Relaxed structures: ScSe

Films of ScSe were cut with (001) or (110) faces. Each has the bulk's composition, and bare surfaces. The in-plane lattice was held at the bulk's, and all atoms relaxed.

ScSe (Fm-3m), relaxed in PBE (GPAW):
{"group": "Fm-3m", "cell": {"a": 5.469}, "sites": [["Sc", "4a", 0, 0, 0], ["Se", "4b", 0, 0, 0.5]]}

The (001) surface of ScSe (Fm-3m), 10.9 Å film, relaxed in PBE (GPAW):
8
Lattice="3.8668 0 0 0 3.8668 0 0 0 21.2028" pbc="T T F"
Se 0 0 6.139
Sc 1.933 1.933 6.702
Sc 0 0 8.893
Se 1.933 1.933 9.369
Se 0 0 11.834
Sc 1.933 1.933 12.31
Sc 0 0 14.501
Se 1.933 1.933 15.064
